Crystal record: LiMg2La3Pd3Au3 (Cm)

This crystal was derived from MgLaPdAu (R3m) by replacing 33.3% of the Mg by Li in an ordered pattern.

We optimised the atoms and lattice with plane-wave r2SCAN in our DFT code, keeping the symmetry. For comparison we relaxed it with the hybrid HSE06 (our DFT code), PBEsol (our DFT code) and the machine-learned potential PET-OMAD-S.

Computing times, on virtual CPUs of a shared AMD EPYC server
Method | k-points | One run
r2SCAN (our DFT code) | 7×7×7 | 3 min on 2 CPUs
PBEsol (our DFT code) | 7×7×7 | 2.3 min on 2 CPUs
r2SCAN+SOC (our DFT code) | 7×7×7 | 2.2 min on 8 CPUs
r2SCAN-L (VASP) | 7×7×7 | not given
HSE06 (our DFT code) | 7×7×7 | 1.7 min on 16 CPUs
HISS (our DFT code) | 7×7×7 | 1.7 min on 16 CPUs
PET-OMAD-S | n/a | under 1 s on 1 CPU
One run is the wall time to compute the 12-atom cell from scratch, at fixed geometry with those k-points, plus any analysis of its bands, orbitals and charges, which differs between methods.

HSE06 tends to make a metal's bands too wide and its moments too large, so a GGA is often nearer to measurement. The density of states is a broadened average over interpolated bands, and can be 20% or more from the value at the Fermi level itself.

Monoclinic, Cm (No. 8), with a = 7.918 Å, b = 13.724 Å, c = 5.572 Å, β = 118.2°
Li 2a (0.501, 0, 0.502)
Mg 4b (0.005, 0.1671, 0.515)
Pd 2a (0.215, 0, 0.634), 4b (0.211, 0.3349, 0.639)
La 2a (0.999, 0, 0.000), 4b (0.000, 0.3348, 0.999)
Au 2a (0.784, 0, 0.366), 4b (0.289, 0.1646, 0.361)

Formation energy (eV/atom): r2SCAN gives −0.770, HSE06 gives −0.812, PBEsol gives −0.699, PET-OMAD-S gives −0.692
Volume per atom (Å³): r2SCAN gives 22.22, HSE06 gives 22.39, PBEsol gives 21.50, PET-OMAD-S gives 21.85
Bulk modulus (GPa): PBEsol gives 76, PET-OMAD-S gives 66
Density of states within 0.4 eV of E_F (states/eV per atom): r2SCAN gives 0.48, HSE06 gives 0.42, PBEsol gives 0.49
Shear modulus (GPa): PBEsol gives 29, PET-OMAD-S gives 22
Debye temperature from elasticity (K): PBEsol gives 218, PET-OMAD-S gives 191

It has no band gap in r2SCAN. It has none in HSE06 or HISS either.

At 0 K, r2SCAN finds no imaginary vibration at the zone centre.